Crystal record: Cu4Cd2SiGeS8 (Amm2)

This crystal was built from Cu2ZnGeS4 (I-42m) by replacing 50% of the Ge by Si in an ordered pattern, then replacing Zn by Cd.

Method
Structure relaxed by r2SCAN in the program VASP. Also run on that structure: the hybrid HSE06 (VASP). Relaxed separately: PBEsol (GPAW).

Computing times, on virtual CPUs of a shared AMD EPYC server
Method | k-points | One run
r2SCAN (VASP) | 4×4×3 | not given
r2SCAN (GPAW) | 4×4×3 | 8.3 min on 8 CPUs
PBEsol (GPAW) | 4×4×3 | 4.8 min on 2 CPUs
MS1 (VASP) | 4×4×3 | not given
HSE12s (VASP) | 2×2×2 | not given
HSE06 (VASP) | 2×2×2 | not given
One run is the wall time to compute the 16-atom cell from scratch, at fixed geometry with those k-points, plus any analysis of its bands, orbitals and charges, which differs between methods.

The formation energy's elemental references include the S8 molecule.

Structure
The crystal is orthorhombic (Amm2). Its primitive cell in POSCAR format:
Cu4Cd2SiGeS8
1.0
2.7405 2.7405 -5.1776
2.7405 2.7405 5.1776
5.4782 -5.4782 0
S Cu Cd Si Ge
8 4 2 1 1
Direct
0.6292 0.3708 0.2179
0.1342 0.8658 0.7268
0.1541 0.4091 0
0.6386 0.9098 0.5
0.6292 0.3708 0.7821
0.1342 0.8658 0.2732
0.5909 0.8459 0
0.0902 0.3614 0.5
0.9998 0.5001 0.2473
0.4999 0.0002 0.7527
0.9998 0.5001 0.7527
0.4999 0.0002 0.2473
0.9999 0.0001 0
0.4997 0.5003 0.5
0.5007 0.4993 0
0.9996 0.0004 0.5

Properties
Property | r2SCAN | HSE06 | PBEsol
Band gap (eV) | 1.02 | 1.96 | 0.63
Formation energy (eV/atom) | −0.587 | n/a | −0.500
Volume per atom (Å³) | 19.43 | n/a | 19.11
Harmonic-mean electron mass (m_e) | 0.185 | n/a | 0.129
Harmonic-mean hole mass (m_e) | 0.52 | n/a | 0.37

In r2SCAN the gap is direct; the valence edge is mainly Cu d and S p.

Stability
At 0 K, the machine-learned potential SevenNet-l3i5 finds no imaginary vibration in a supercell of 64 atoms.